Relaxed structures: PbSnSTe

Films of PbSnSTe with (11-20) faces were cut to different thicknesses. Each has the bulk's composition, and bare surfaces. The in-plane lattice was held at the bulk's, and all atoms relaxed.

The (11-20) surface of PbSnSTe (R3m), 4.3 Å film, relaxed in PBEsol (GPAW):
8
Lattice="7.4231 0.0013 0 -2.4945 7.0215 0 0 0 15.1562" pbc="T T F"
Te 3.694 5.227 6.492
Sn 3.538 0.138 6.611
Pb -1.161 3.418 6.55
S 1.322 1.751 7.05
S 0.075 5.262 8.106
Sn 2.29 3.649 8.545
Pb -2.408 6.929 8.606
Te 4.941 1.716 8.664

The (11-20) surface of PbSnSTe (R3m), 6.5 Å film, relaxed in PBEsol (GPAW):
12
Lattice="7.4231 0.0013 0 -2.4945 7.0215 0 0 0 17.3124" pbc="T T F"
Te 3.771 5.113 6.38
Pb -1.166 3.744 6.59
Sn 3.297 0.081 6.665
S 1.444 1.648 6.808
Te 4.962 1.75 8.656
Sn 2.428 3.463 8.656
S 0.067 5.298 8.656
Pb -2.462 6.942 8.656
S 1.444 1.648 10.505
Sn 3.297 0.081 10.648
Pb -1.166 3.744 10.723
Te 3.771 5.113 10.933

The (11-20) surface of PbSnSTe (R3m), 8.6 Å film, relaxed in PBEsol (GPAW):
16
Lattice="7.4231 0.0013 0 -2.4945 7.0215 0 0 0 19.4686" pbc="T T F"
Te 3.692 5.224 6.42
Pb -1.106 3.591 6.505
Sn 3.396 0.025 6.588
S 1.352 1.743 6.787
S 0.072 5.257 8.335
Sn 2.329 3.543 8.428
Te 4.947 1.727 8.461
Pb -2.391 6.979 8.502
Sn 3.577 0.033 11.041
Pb -1.143 3.469 10.966
Te 3.699 5.238 11.007
S 1.319 1.746 11.133
S 0.105 5.254 12.682
Sn 2.149 3.536 12.881
Pb 0.141 0.08 12.963
Te 4.939 1.713 13.049
